Relaxed structures: CaLaCuGa

In CaLaCuGa, every Cu atom was replaced by Co, Pd, Ag or Au. Each began in the structure of CaLaCuGa, and the atoms and the lattice relaxed within its symmetry.

CaLaCuGa (F-43m), relaxed in LDA (VASP):
{"group": "F-43m", "cell": {"a": 7.129}, "sites": [["Ca", "4a", 0, 0, 0], ["Cu", "4c", 0.25, 0.25, 0.25], ["Ga", "4d", 0.25, 0.25, 0.75], ["La", "4b", 0, 0, 0.5]]}

CaLaCuGa (F-43m), relaxed in mBEEF (VASP):
{"group": "F-43m", "cell": {"a": 7.35}, "sites": [["Ca", "4a", 0, 0, 0], ["Cu", "4c", 0.25, 0.25, 0.25], ["Ga", "4d", 0.25, 0.25, 0.75], ["La", "4b", 0, 0, 0.5]]}

CaLaCuGa (F-43m), relaxed in HSEsol (our DFT code):
{"group": "F-43m", "cell": {"a": 7.288}, "sites": [["Ca", "4a", 0, 0, 0], ["Cu", "4c", 0.25, 0.25, 0.25], ["Ga", "4d", 0.25, 0.25, 0.75], ["La", "4b", 0, 0, 0.5]]}

CaLaCuGa (F-43m), relaxed in vdW-DF-C09 (SIESTA):
{"group": "F-43m", "cell": {"a": 7.204}, "sites": [["Ca", "4a", 0, 0, 0], ["Cu", "4c", 0.25, 0.25, 0.25], ["Ga", "4d", 0.25, 0.25, 0.75], ["La", "4b", 0, 0, 0.5]]}

CaLaCoGa (F-43m), spin-polarized, not the ground state, relaxed in PBEsol (our DFT code):
{"group": "F-43m", "cell": {"a": 7.077}, "sites": [["Ca", "4a", 0, 0, 0], ["Co", "4c", 0.25, 0.25, 0.25], ["Ga", "4d", 0.25, 0.25, 0.75], ["La", "4b", 0, 0, 0.5]]}

CaLaCoGa (F-43m), spin-polarized, not the ground state, relaxed in LDA (VASP) (doubtful):
{"group": "F-43m", "cell": {"a": 6.951}, "sites": [["Ca", "4a", 0, 0, 0], ["Co", "4c", 0.25, 0.25, 0.25], ["Ga", "4d", 0.25, 0.25, 0.75], ["La", "4b", 0, 0, 0.5]]}

CaLaCoGa (F-43m), spin-polarized, not the ground state, relaxed in mBEEF (VASP):
{"group": "F-43m", "cell": {"a": 7.338}, "sites": [["Ca", "4a", 0, 0, 0], ["Co", "4c", 0.25, 0.25, 0.25], ["Ga", "4d", 0.25, 0.25, 0.75], ["La", "4b", 0, 0, 0.5]]}

CaLaCoGa (F-43m), spin-polarized, not the ground state, relaxed in HSE06 (our DFT code):
{"group": "F-43m", "cell": {"a": 7.399}, "sites": [["Ca", "4a", 0, 0, 0], ["Co", "4c", 0.25, 0.25, 0.25], ["Ga", "4d", 0.25, 0.25, 0.75], ["La", "4b", 0, 0, 0.5]]}

CaLaCoGa (F-43m), spin-polarized, not the ground state, relaxed in HSEsol (our DFT code):
{"group": "F-43m", "cell": {"a": 7.303}, "sites": [["Ca", "4a", 0, 0, 0], ["Co", "4c", 0.25, 0.25, 0.25], ["Ga", "4d", 0.25, 0.25, 0.75], ["La", "4b", 0, 0, 0.5]]}

CaLaPdGa (F-43m), relaxed in PBEsol (our DFT code):
{"group": "F-43m", "cell": {"a": 7.218}, "sites": [["Ca", "4a", 0, 0, 0], ["Ga", "4d", 0.25, 0.25, 0.75], ["La", "4b", 0, 0, 0.5], ["Pd", "4c", 0.25, 0.25, 0.25]]}

CaLaPdGa (F-43m), relaxed in LDA (VASP):
{"group": "F-43m", "cell": {"a": 7.131}, "sites": [["Ca", "4a", 0, 0, 0], ["Ga", "4d", 0.25, 0.25, 0.75], ["La", "4b", 0, 0, 0.5], ["Pd", "4c", 0.25, 0.25, 0.25]]}

CaLaPdGa (F-43m), relaxed in mBEEF (VASP):
{"group": "F-43m", "cell": {"a": 7.328}, "sites": [["Ca", "4a", 0, 0, 0], ["Ga", "4d", 0.25, 0.25, 0.75], ["La", "4b", 0, 0, 0.5], ["Pd", "4c", 0.25, 0.25, 0.25]]}

CaLaPdGa (F-43m), relaxed in HSE06 (our DFT code):
{"group": "F-43m", "cell": {"a": 7.347}, "sites": [["Ca", "4a", 0, 0, 0], ["Ga", "4d", 0.25, 0.25, 0.75], ["La", "4b", 0, 0, 0.5], ["Pd", "4c", 0.25, 0.25, 0.25]]}

CaLaPdGa (F-43m), relaxed in HSEsol (our DFT code):
{"group": "F-43m", "cell": {"a": 7.256}, "sites": [["Ca", "4a", 0, 0, 0], ["Ga", "4d", 0.25, 0.25, 0.75], ["La", "4b", 0, 0, 0.5], ["Pd", "4c", 0.25, 0.25, 0.25]]}

CaLaAgGa (F-43m), relaxed in LDA (VASP):
{"group": "F-43m", "cell": {"a": 7.28}, "sites": [["Ag", "4c", 0.25, 0.25, 0.25], ["Ca", "4a", 0, 0, 0], ["Ga", "4d", 0.25, 0.25, 0.75], ["La", "4b", 0, 0, 0.5]]}

CaLaAgGa (F-43m), relaxed in mBEEF (VASP):
{"group": "F-43m", "cell": {"a": 7.484}, "sites": [["Ag", "4c", 0.25, 0.25, 0.25], ["Ca", "4a", 0, 0, 0], ["Ga", "4d", 0.25, 0.25, 0.75], ["La", "4b", 0, 0, 0.5]]}

CaLaAgGa (F-43m), relaxed in HSE06 (our DFT code):
{"group": "F-43m", "cell": {"a": 7.519}, "sites": [["Ag", "4c", 0.25, 0.25, 0.25], ["Ca", "4a", 0, 0, 0], ["Ga", "4d", 0.25, 0.25, 0.75], ["La", "4b", 0, 0, 0.5]]}

CaLaAgGa (F-43m), relaxed in HSEsol (our DFT code):
{"group": "F-43m", "cell": {"a": 7.424}, "sites": [["Ag", "4c", 0.25, 0.25, 0.25], ["Ca", "4a", 0, 0, 0], ["Ga", "4d", 0.25, 0.25, 0.75], ["La", "4b", 0, 0, 0.5]]}

CaLaAuGa (F-43m), relaxed in LDA (VASP):
{"group": "F-43m", "cell": {"a": 7.244}, "sites": [["Au", "4c", 0.25, 0.25, 0.25], ["Ca", "4a", 0, 0, 0], ["Ga", "4d", 0.25, 0.25, 0.75], ["La", "4b", 0, 0, 0.5]]}

CaLaAuGa (F-43m), relaxed in mBEEF (VASP):
{"group": "F-43m", "cell": {"a": 7.421}, "sites": [["Au", "4c", 0.25, 0.25, 0.25], ["Ca", "4a", 0, 0, 0], ["Ga", "4d", 0.25, 0.25, 0.75], ["La", "4b", 0, 0, 0.5]]}

CaLaAuGa (F-43m), relaxed in HSE06 (our DFT code):
{"group": "F-43m", "cell": {"a": 7.458}, "sites": [["Au", "4c", 0.25, 0.25, 0.25], ["Ca", "4a", 0, 0, 0], ["Ga", "4d", 0.25, 0.25, 0.75], ["La", "4b", 0, 0, 0.5]]}

CaLaAuGa (F-43m), relaxed in HSEsol (our DFT code):
{"group": "F-43m", "cell": {"a": 7.371}, "sites": [["Au", "4c", 0.25, 0.25, 0.25], ["Ca", "4a", 0, 0, 0], ["Ga", "4d", 0.25, 0.25, 0.75], ["La", "4b", 0, 0, 0.5]]}

CaLaAuGa (F-43m), relaxed in vdW-DF-C09 (SIESTA):
{"group": "F-43m", "cell": {"a": 7.313}, "sites": [["Au", "4c", 0.25, 0.25, 0.25], ["Ca", "4a", 0, 0, 0], ["Ga", "4d", 0.25, 0.25, 0.75], ["La", "4b", 0, 0, 0.5]]}

CaLaAgGa (F-43m), held on the lattice of CaLaCuGa, relaxed in r2SCAN (our DFT code):
{"group": "F-43m", "cell": {"a": 7.323}, "sites": [["Ag", "4c", 0.25, 0.25, 0.25], ["Ca", "4a", 0, 0, 0], ["Ga", "4d", 0.25, 0.25, 0.75], ["La", "4b", 0, 0, 0.5]]}

CaLaAgGa (F-43m), held on the lattice of CaLaCuGa, relaxed in PBEsol (our DFT code):
{"group": "F-43m", "cell": {"a": 7.222}, "sites": [["Ag", "4c", 0.25, 0.25, 0.25], ["Ca", "4a", 0, 0, 0], ["Ga", "4d", 0.25, 0.25, 0.75], ["La", "4b", 0, 0, 0.5]]}

CaLaAgGa (F-43m), held on the lattice of CaLaCuGa, relaxed in LDA (VASP):
{"group": "F-43m", "cell": {"a": 7.13}, "sites": [["Ag", "4c", 0.25, 0.25, 0.25], ["Ca", "4a", 0, 0, 0], ["Ga", "4d", 0.25, 0.25, 0.75], ["La", "4b", 0, 0, 0.5]]}

CaLaAgGa (F-43m), held on the lattice of CaLaCuGa, relaxed in mBEEF (VASP):
{"group": "F-43m", "cell": {"a": 7.35}, "sites": [["Ag", "4c", 0.25, 0.25, 0.25], ["Ca", "4a", 0, 0, 0], ["Ga", "4d", 0.25, 0.25, 0.75], ["La", "4b", 0, 0, 0.5]]}

CaLaAgGa (F-43m), held on the lattice of CaLaCuGa, relaxed in HSE06 (our DFT code):
{"group": "F-43m", "cell": {"a": 7.381}, "sites": [["Ag", "4c", 0.25, 0.25, 0.25], ["Ca", "4a", 0, 0, 0], ["Ga", "4d", 0.25, 0.25, 0.75], ["La", "4b", 0, 0, 0.5]]}

CaLaAgGa (F-43m), held on the lattice of CaLaCuGa, relaxed in HSEsol (our DFT code):
{"group": "F-43m", "cell": {"a": 7.288}, "sites": [["Ag", "4c", 0.25, 0.25, 0.25], ["Ca", "4a", 0, 0, 0], ["Ga", "4d", 0.25, 0.25, 0.75], ["La", "4b", 0, 0, 0.5]]}
